Relaxed structures: Th5Bi3

In Th5Bi3, one Th atom in 20 (8-fold site) was replaced by Sr or La. All runs used one cell of 32 atoms, in which the atoms and the lattice relaxed.

Th5Bi3 (P63/mcm), relaxed in r2SCAN:
{"group": "P6_3/mcm", "cell": {"a": 9.567, "c": 6.533}, "sites": [["Bi", "6g", 0, 0.3843, 0.25], ["Th", "4d", "1/3", "2/3", 0], ["Th", "6g", 0, 0.259, 0.75]]}

Th5Bi3 (P63/mcm), relaxed in PBEsol:
{"group": "P6_3/mcm", "cell": {"a": 9.422, "c": 6.436}, "sites": [["Bi", "6g", 0, 0.3884, 0.75], ["Th", "4d", "1/3", "2/3", 0], ["Th", "6g", 0, 0.2531, 0.25]]}

Sr substituting for Th (8-fold site) in Th5Bi3 (P63/mcm), 1 in 20, relaxed in r2SCAN:
{"group": "P312", "cell": {"a": 9.555, "c": 13.1}, "sites": [["Bi", "6l", 0.331, 0.0541, 0.1242], ["Bi", "6l", 0.3341, 0.0509, 0.623], ["Sr", "1a", 0, 0, 0], ["Th", "1b", 0, 0, 0.5], ["Th", "1e", "2/3", "1/3", 0], ["Th", "1f", "2/3", "1/3", 0.5], ["Th", "2g", 0, 0, 0.2542], ["Th", "2i", "2/3", "1/3", 0.2499], ["Th", "6l", 0.0738, 0.4065, 0.3712], ["Th", "6l", 0.0818, 0.4188, 0.8686]]}

Sr substituting for Th (8-fold site) in Th5Bi3 (P63/mcm), 1 in 20, relaxed in PBEsol:
{"group": "P312", "cell": {"a": 9.423, "c": 12.886}, "sites": [["Bi", "6l", 0.3317, 0.0573, 0.1247], ["Bi", "6l", 0.3338, 0.0548, 0.624], ["Sr", "1a", 0, 0, 0], ["Th", "1b", 0, 0, 0.5], ["Th", "1e", "2/3", "1/3", 0], ["Th", "1f", "2/3", "1/3", 0.5], ["Th", "2g", 0, 0, 0.253], ["Th", "2i", "2/3", "1/3", 0.2499], ["Th", "6l", 0.0796, 0.4125, 0.3727], ["Th", "6l", 0.0863, 0.4228, 0.871]]}

La substituting for Th (8-fold site) in Th5Bi3 (P63/mcm), 1 in 20, relaxed in r2SCAN:
{"group": "P312", "cell": {"a": 9.567, "c": 13.054}, "sites": [["Bi", "6l", 0.3327, 0.0525, 0.1245], ["Bi", "6l", 0.3335, 0.0518, 0.6246], ["La", "1a", 0, 0, 0], ["Th", "1b", 0, 0, 0.5], ["Th", "1e", "2/3", "1/3", 0], ["Th", "1f", "2/3", "1/3", 0.5], ["Th", "2g", 0, 0, 0.251], ["Th", "2i", "2/3", "1/3", 0.2499], ["Th", "6l", 0.0759, 0.4091, 0.3738], ["Th", "6l", 0.0783, 0.4132, 0.8722]]}

La substituting for Th (8-fold site) in Th5Bi3 (P63/mcm), 1 in 20, relaxed in PBEsol:
{"group": "P312", "cell": {"a": 9.429, "c": 12.858}, "sites": [["Bi", "6l", 0.333, 0.0555, 0.1245], ["Bi", "6l", 0.3334, 0.0544, 0.6248], ["La", "1a", 0, 0, 0], ["Th", "1b", 0, 0, 0.5], ["Th", "1e", "2/3", "1/3", 0], ["Th", "1f", "2/3", "1/3", 0.5], ["Th", "2g", 0, 0, 0.2504], ["Th", "2i", "2/3", "1/3", 0.2499], ["Th", "6l", 0.0789, 0.4121, 0.374], ["Th", "6l", 0.0821, 0.4167, 0.8731]]}
